Relaxed structures: BaNiSTe

In BaNiSTe, every Ni atom was replaced by Mn, Fe or Sn. Each began in the structure of BaNiSTe, and the atoms and the lattice relaxed within its symmetry.

BaNiSTe (Pmm2), unstable to distortion according to a learned potential, relaxed in PBE (SIESTA):
{"group": "Pmm2", "cell": {"a": 4.641, "b": 4.735, "c": 9.615}, "sites": [["Ba", "1b", 0, 0.5, 0.2122], ["Ba", "1c", 0.5, 0, 0.7875], ["Ni", "1b", 0, 0.5, 0.5883], ["Ni", "1c", 0.5, 0, 0.3961], ["S", "1c", 0.5, 0, 0.1627], ["S", "1d", 0.5, 0.5, 0.4947], ["Te", "1a", 0, 0, 0.4993], ["Te", "1b", 0, 0.5, 0.8592]]}

BaMnSTe (Pmm2), spin-polarized, unstable to distortion according to a learned potential, relaxed in PBE (SIESTA):
{"group": "Pmm2", "cell": {"a": 4.481, "b": 5.45, "c": 9.946}, "sites": [["Ba", "1b", 0, 0.5, 0.2003], ["Ba", "1c", 0.5, 0, 0.839], ["Mn", "1b", 0, 0.5, 0.5746], ["Mn", "1c", 0.5, 0, 0.3876], ["S", "1c", 0.5, 0, 0.1534], ["S", "1d", 0.5, 0.5, 0.4363], ["Te", "1a", 0, 0, 0.5527], ["Te", "1b", 0, 0.5, 0.8562]]}

BaFeSTe (Pmm2), spin-polarized, unstable to distortion according to a learned potential, relaxed in PBE (SIESTA) (doubtful):
{"group": "Pmm2", "cell": {"a": 4.704, "b": 5.044, "c": 9.576}, "sites": [["Ba", "1b", 0, 0.5, 0.2229], ["Ba", "1c", 0.5, 0, 0.8033], ["Fe", "1b", 0, 0.5, 0.5917], ["Fe", "1c", 0.5, 0, 0.3807], ["S", "1c", 0.5, 0, 0.1492], ["S", "1d", 0.5, 0.5, 0.4769], ["Te", "1a", 0, 0, 0.5101], ["Te", "1b", 0, 0.5, 0.8652]]}

BaSnSTe (Pmm2), unstable to distortion according to a learned potential, relaxed in PBEsol (VASP):
{"group": "Pmm2", "cell": {"a": 4.296, "b": 5.716, "c": 10.771}, "sites": [["Ba", "1b", 0, 0.5, 0.1738], ["Ba", "1c", 0.5, 0, 0.8628], ["S", "1c", 0.5, 0, 0.1442], ["S", "1d", 0.5, 0.5, 0.391], ["Sn", "1b", 0, 0.5, 0.5721], ["Sn", "1c", 0.5, 0, 0.3858], ["Te", "1a", 0, 0, 0.6091], ["Te", "1b", 0, 0.5, 0.8612]]}

BaSnSTe (Pmm2), unstable to distortion according to a learned potential, relaxed in PBE (SIESTA):
{"group": "Pmm2", "cell": {"a": 4.459, "b": 5.895, "c": 10.906}, "sites": [["Ba", "1b", 0, 0.5, 0.1747], ["Ba", "1c", 0.5, 0, 0.8617], ["S", "1c", 0.5, 0, 0.1443], ["S", "1d", 0.5, 0.5, 0.3894], ["Sn", "1b", 0, 0.5, 0.5704], ["Sn", "1c", 0.5, 0, 0.3894], ["Te", "1a", 0, 0, 0.6071], ["Te", "1b", 0, 0.5, 0.863]]}

BaSnSTe (Pmm2), held on the lattice of BaNiSTe, relaxed in PBEsol (VASP):
{"group": "Pmm2", "cell": {"a": 4.519, "b": 4.677, "c": 9.341}, "sites": [["Ba", "1b", 0, 0.5, 0.2471], ["Ba", "1c", 0.5, 0, 0.7805], ["S", "1c", 0.5, 0, 0.0798], ["S", "1d", 0.5, 0.5, 0.4857], ["Sn", "1b", 0, 0.5, 0.641], ["Sn", "1c", 0.5, 0, 0.3335], ["Te", "1a", 0, 0, 0.507], ["Te", "1b", 0, 0.5, 0.9253]]}

BaSnSTe (Pmm2), held on the lattice of BaNiSTe, relaxed in PBE (SIESTA):
{"group": "Pmm2", "cell": {"a": 4.641, "b": 4.733, "c": 9.616}, "sites": [["Ba", "1b", 0, 0.5, 0.2432], ["Ba", "1c", 0.5, 0, 0.7838], ["S", "1c", 0.5, 0, 0.0825], ["S", "1d", 0.5, 0.5, 0.4855], ["Sn", "1b", 0, 0.5, 0.6414], ["Sn", "1c", 0.5, 0, 0.3354], ["Te", "1a", 0, 0, 0.5041], ["Te", "1b", 0, 0.5, 0.9241]]}
